Relaxed structures: BaCuSn

Films of BaCuSn with (010) faces were cut to different thicknesses. Each has the bulk's composition, and bare surfaces. Indices refer to the conventional cell of the ordered crystal (C2/m). The in-plane lattice was held at the bulk's, and all atoms relaxed.

BaCuSn (C2/m), relaxed in r2SCAN+SOC:
{"group": "C2/m", "cell": {"a": 13.382, "b": 4.412, "c": 6.216, "beta": 102.41}, "sites": [["Ba", "4i", 0.1041, 0, 0.3047], ["Cu", "4i", 0.2158, 0, 0.8968], ["Sn", "4i", 0.1212, 0.5, 0.7848]]}

The (010) surface of BaCuSn (C2/m), 4.4 Å film, relaxed in r2SCAN (doubtful):
12
Lattice="6.2185 -0.081 0 -2.7196 13.1084 0 0 0 15.1865" pbc="T T F"
Ba 3.29 4.571 6.086
Ba 0.209 8.456 6.086
Cu -0.03 3.115 6.547
Cu 3.529 9.912 6.547
Sn 4.567 1.151 7.397
Sn -1.068 11.877 7.397
Sn 0.292 5.323 7.79
Sn 3.207 7.705 7.79
Cu 4.889 3.358 8.64
Cu -1.39 9.67 8.64
Ba 1.568 1.902 9.1
Ba 1.931 11.125 9.1

The (010) surface of BaCuSn (C2/m), 4.4 Å film, relaxed in PBEsol:
12
Lattice="6.0674 0 0 -2.4865 12.8171 0 0 0 15.1865" pbc="T T F"
Ba 3.118 4.447 6.108
Ba 0.463 8.37 6.108
Cu 0.042 3.177 6.581
Cu 3.539 9.64 6.581
Sn 4.788 1.011 7.259
Sn -1.207 11.807 7.259
Sn 0.036 5.398 7.927
Sn 3.545 7.419 7.927
Cu 4.782 3.231 8.605
Cu -1.201 9.586 8.605
Ba 1.706 1.962 9.079
Ba 1.875 10.856 9.079

The (010) surface of BaCuSn (C2/m), 4.4 Å film, relaxed in r2SCAN+SOC:
12
Lattice="6.2153 -0.0787 0 -2.7133 13.1037 0 0 0 15.1865" pbc="T T F"
Ba 3.293 4.572 6.087
Ba 0.209 8.453 6.087
Cu -0.028 3.11 6.548
Cu 3.529 9.915 6.548
Sn 4.561 1.154 7.399
Sn -1.059 11.871 7.399
Sn 0.297 5.319 7.788
Sn 3.204 7.706 7.788
Cu 4.886 3.363 8.639
Cu -1.384 9.662 8.639
Ba 1.565 1.902 9.099
Ba 1.937 11.123 9.099

The (010) surface of BaCuSn (C2/m), 8.7 Å film, relaxed in r2SCAN+SOC:
24
Lattice="6.2153 -0.0787 0 -2.7133 13.1037 0 0 0 19.5594" pbc="T T F"
Sn 5.168 1.023 6.412
Sn -1.666 12.002 6.412
Ba 3.419 4.536 6.508
Ba 0.083 8.489 6.508
Cu 0.133 3.294 6.614
Cu 3.369 9.731 6.614
Sn 0.314 4.961 8.44
Sn 3.188 8.064 8.44
Cu 5.105 2.527 8.773
Cu -1.603 10.498 8.773
Ba 1.747 1.292 8.864
Ba 1.755 11.733 8.864
Ba 3.112 5.181 10.695
Ba 0.39 7.844 10.695
Cu -0.247 3.946 10.786
Cu 3.749 9.079 10.786
Sn 4.545 1.512 11.119
Sn -1.043 11.513 11.119
Cu 4.726 3.18 12.945
Cu -1.224 9.846 12.945
Ba 1.44 1.937 13.051
Sn -0.309 5.451 13.147
Sn 3.811 7.574 13.147
Ba 2.062 11.088 13.051
